Magnetic moments of SrGd2Si2Se8 (Cc)

The starting structure is that of BaLa2Si2S8 (Cc), with La replaced by Gd, S replaced by Se, and Ba replaced by Sr.

Method
VASP relaxed the atoms and the lattice in PBE+U, with PBE PAW potentials (Si, Se, Sr_sv, Gd), a 520 eV cutoff, Gaussian smearing of 0.05 eV, U = 6 eV on Gd f and 3×3×3 k-points along the computed cell's own vectors. The spins are collinear and spin–orbit coupling is left out, so no moment has an orbital part. An atom's moment is the part within a sphere round it, so the atoms' moments needn't add up to the cell's. In a test, a search of spin orders like the one below ended with antiparallel spins for three in four known antiferromagnets, and with parallel ones for seven in eight ferromagnets.

Computing times, on virtual CPUs of a shared Intel Xeon server
Method | k-points | Work | Runs | Total CPU time
PBE+U (VASP) | 3×3×3 | 1 cell of 26 atoms, relaxed | 5 | 14 h
A total includes any relaxation, mostly from another method's geometry, and further runs for band edges, spin states, other properties or references, whose cells and meshes can differ.

The PBE+U formation energy is against the pure elements, each relaxed by the same method. It includes the fitted corrections of Wang et al. (2021) that the Materials Project uses: −0.472 eV for each Se. In a test on known compounds, such values lay typically 0.05 eV per atom from measured enthalpies, and over 0.18 in one case of ten. It doesn't show whether the crystal is stable against other compounds.

Results
Net spin moment of the 26-atom cell: PBE+U gives 0.00 μB
Formation energy: PBE+U gives −1.533 eV/atom
Volume: PBE+U gives 27.28 Å³ per atom

In PBE+U the state given has antiparallel spins that cancel, and a gap at the computed k-points. Its spins started with sizes of 7 μB on Gd. The crystal was first relaxed from a start with parallel spins, and two other patterns of signs were then tried at that geometry. The lower lay 1 meV per atom of Gd below the first state, so it was relaxed in its turn and is the one given. The first had parallel spins, with a net moment of 28.00 μB for this cell. So small a difference leaves the true order open. The relaxation kept the symmetry of the atoms and their starting spins. Any distortions of under 0.02 Å were then averaged out.

Structure
The crystal is monoclinic (Cc). Its 26-atom cell in POSCAR format:
SrGd2Si2Se8
1.0
8.0534 -4.7698 -0.0665
8.0534 4.7698 -0.0665
-5.2509 0 9.274
Si Se Sr Gd
4 16 2 4
Direct
0.3246 0.8495 0.5223
0.8495 0.3246 0.0223
0.6478 0.181 0.4784
0.181 0.6478 0.9784
0.2703 0.6081 0.4414
0.1052 0.0825 0.4572
0.5275 0.7906 0.4203
0.0825 0.1052 0.9572
0.6081 0.2703 0.9414
0.7906 0.5275 0.9203
0.7169 0.4155 0.5512
0.8829 0.9858 0.5821
0.4229 0.2366 0.5476
0.9858 0.8829 0.0821
0.4155 0.7169 0.0512
0.2366 0.4229 0.0476
0.5617 0.097 0.2293
0.097 0.5617 0.7293
0.407 0.9175 0.7708
0.9175 0.407 0.2708
0.9049 0.7562 0.2585
0.7562 0.9049 0.7585
0.2544 0.0549 0.2508
0.563 0.436 0.24
0.0549 0.2544 0.7508
0.436 0.563 0.74

Spin moments in μB, in the same order of atoms:
PBE+U: 0.00 0.00 0.00 0.00 0.01 0.00 −0.02 0.00 −0.01 0.02 0.01 0.01 0.00 −0.01 −0.01 0.00 −0.02 0.02 0.02 −0.02 0.00 0.00 6.88 6.88 −6.88 −6.88